Relaxed structures: Cs2CaCd2Te4

In Cs2CaCd2Te4, every Cs atom was replaced by Li, Na, K or Rb. Each began in the structure of Cs2CaCd2Te4, and the atoms and the lattice relaxed within its symmetry.

Cs2CaCd2Te4 (C2/m), relaxed in SOGGA11 (VASP):
{"group": "C2/m", "cell": {"a": 18.66, "b": 4.849, "c": 9.575, "beta": 104.07}, "sites": [["Ca", "2a", 0, 0, 0], ["Cd", "4i", 0.1712, 0.5, 0.9813], ["Cs", "4i", 0.1277, 0, 0.5791], ["Te", "4i", 0.0281, 0.5, 0.7916], ["Te", "4i", 0.2007, 0, 0.1607]]}

Li2CaCd2Te4 (C2/m), unstable to distortion according to a learned potential, relaxed in PBEsol (our DFT code):
{"group": "C2/m", "cell": {"a": 16.136, "b": 4.333, "c": 8.581, "beta": 118.79}, "sites": [["Ca", "2a", 0, 0, 0], ["Cd", "4i", 0.1626, 0.5, 0.3747], ["Li", "4i", 0.1278, 0, 0.7319], ["Te", "4i", 0.0307, 0.5, 0.7712], ["Te", "4i", 0.2305, 0, 0.2426]]}

Na2CaCd2Te4 (C2/m), unstable to distortion according to a learned potential, relaxed in PBEsol (our DFT code):
{"group": "C2/m", "cell": {"a": 16.797, "b": 4.402, "c": 8.505, "beta": 118.1}, "sites": [["Ca", "2a", 0, 0, 0], ["Cd", "4i", 0.1703, 0.5, 0.9716], ["Na", "4i", 0.1137, 0, 0.5713], ["Te", "4i", 0.0105, 0.5, 0.2704], ["Te", "4i", 0.2214, 0, 0.2159]]}

K2CaCd2Te4 (C2/m), relaxed in r2SCAN (our DFT code):
{"group": "C2/m", "cell": {"a": 17.184, "b": 4.562, "c": 8.585, "beta": 109.82}, "sites": [["Ca", "2a", 0, 0, 0], ["Cd", "4i", 0.1711, 0.5, 0.9808], ["K", "4i", 0.1215, 0, 0.5545], ["Te", "4i", 0.0127, 0.5, 0.7526], ["Te", "4i", 0.2082, 0, 0.199]]}

K2CaCd2Te4 (C2/m), relaxed in SOGGA11 (VASP):
{"group": "C2/m", "cell": {"a": 17.944, "b": 4.698, "c": 9.025, "beta": 109.87}, "sites": [["Ca", "2a", 0, 0, 0], ["Cd", "4i", 0.1705, 0.5, 0.9813], ["K", "4i", 0.1224, 0, 0.591], ["Te", "4i", 0.0142, 0.5, 0.7661], ["Te", "4i", 0.2097, 0, 0.1877]]}

Rb2CaCd2Te4 (C2/m), relaxed in PBEsol (our DFT code):
{"group": "C2/m", "cell": {"a": 16.99, "b": 4.544, "c": 8.62, "beta": 108.66}, "sites": [["Ca", "2a", 0, 0, 0], ["Cd", "4i", 0.1696, 0.5, 0.9769], ["Rb", "4i", 0.1244, 0, 0.5578], ["Te", "4i", 0.0117, 0.5, 0.7556], ["Te", "4i", 0.2044, 0, 0.1899]]}

Rb2CaCd2Te4 (C2/m), relaxed in SOGGA11 (VASP):
{"group": "C2/m", "cell": {"a": 18.275, "b": 4.781, "c": 9.211, "beta": 106.44}, "sites": [["Ca", "2a", 0, 0, 0], ["Cd", "4i", 0.1706, 0.5, 0.9819], ["Rb", "4i", 0.1256, 0, 0.5777], ["Te", "4i", 0.0223, 0.5, 0.7785], ["Te", "4i", 0.2046, 0, 0.175]]}

Rb2CaCd2Te4 (C2/m), held on the lattice of Cs2CaCd2Te4, relaxed in r2SCAN (our DFT code):
{"group": "C2/m", "cell": {"a": 17.528, "b": 4.658, "c": 9.012, "beta": 108.21}, "sites": [["Ca", "2a", 0, 0, 0], ["Cd", "4i", 0.1701, 0.5, 0.9773], ["Rb", "4i", 0.1231, 0, 0.5538], ["Te", "4i", 0.016, 0.5, 0.7646], ["Te", "4i", 0.2041, 0, 0.1807]]}

Rb2CaCd2Te4 (C2/m), held on the lattice of Cs2CaCd2Te4, relaxed in PBEsol (our DFT code):
{"group": "C2/m", "cell": {"a": 17.134, "b": 4.588, "c": 8.84, "beta": 108.05}, "sites": [["Ca", "2a", 0, 0, 0], ["Cd", "4i", 0.1696, 0.5, 0.9765], ["Rb", "4i", 0.1237, 0, 0.5574], ["Te", "4i", 0.0135, 0.5, 0.7606], ["Te", "4i", 0.2033, 0, 0.1832]]}

Rb2CaCd2Te4 (C2/m), held on the lattice of Cs2CaCd2Te4, relaxed in SOGGA11 (VASP):
{"group": "C2/m", "cell": {"a": 18.528, "b": 4.845, "c": 9.579, "beta": 105.18}, "sites": [["Ca", "2a", 0, 0, 0], ["Cd", "4i", 0.1717, 0.5, 0.9838], ["Rb", "4i", 0.1307, 0, 0.6118], ["Te", "4i", 0.0267, 0.5, 0.789], ["Te", "4i", 0.2033, 0, 0.1675]]}
